Computed properties of BaPtCuGe2 (I-4m2)

BaPtCuGe2 was built from BaPtIrGe2 (I-4m2) by replacing Ir by Cu.

Structure relaxed by r2SCAN in our DFT code. Relaxed separately: the hybrid HSE06 (our DFT code), PBEsol (our DFT code) and the machine-learned potential PET-OMAD-S.

Computing times, on virtual CPUs of a shared AMD EPYC server
Method | k-points | One run
r2SCAN (our DFT code) | 10×10×10 | 82 s on 1 CPU
r2SCAN (GPAW) | 10×10×10 | not given
PBEsol (our DFT code) | 10×10×10 | 52 s on 1 CPU
r2SCAN+SOC (our DFT code) | 10×10×10 | 82 s on 2 CPUs
HSE03+SOC (our DFT code) | 8×8×8 | 2.9 min on 16 CPUs
HSE06 (our DFT code) | 8×8×8 | 70 s on 6 CPUs
PET-OMAD-S | n/a | under 1 s on 1 CPU
One run is the wall time to compute the 5-atom cell from scratch, at fixed geometry with those k-points, plus any analysis of its bands, orbitals and charges, which differs between methods.

The cell's proportions changed by 24% as it relaxed. A machine-learned potential finds that this structure, once disturbed, distorts and gains at least 12 meV per atom. HSE06 tends to make a metal's bands too wide and its moments too large, so a GGA is often nearer to measurement. The density of states is a broadened average over interpolated bands, and can be 20% or more from the value at the Fermi level itself.

data_BaPtCuGe2
_symmetry_space_group_name_H-M 'I-4m2'
_symmetry_Int_Tables_number 119
_cell_length_a 4.354
_cell_length_b 4.354
_cell_length_c 11.386
_cell_angle_alpha 90
_cell_angle_beta 90
_cell_angle_gamma 90
loop_
_atom_site_label
_atom_site_fract_x
_atom_site_fract_y
_atom_site_fract_z
Ge1 0 0 0.3552
Ba1 0 0 0
Cu1 0 0.5 0.25
Pt1 0.5 0 0.25

Property | Method and value
Formation energy (eV/atom) | r2SCAN gives −0.556, HSE06 gives −0.554, PBEsol gives −0.535, PET-OMAD-S gives −0.535
Volume per atom (Å³) | r2SCAN gives 21.59, HSE06 gives 21.25, PBEsol gives 20.62, PET-OMAD-S gives 20.53
Density of states at E_F (states/eV per atom) | r2SCAN gives 0.51, HSE06 gives 0.47, PBEsol gives 0.58
Highest phonon at Γ (cm⁻¹) | HSE06 gives 196, PBEsol gives 209, PET-OMAD-S gives 211

It has no band gap in r2SCAN. It has none in HSE03+SOC or HSE06 either.

At 0 K, PBEsol finds it unstable, with imaginary vibration at the zone centre (down to 35i cm⁻¹).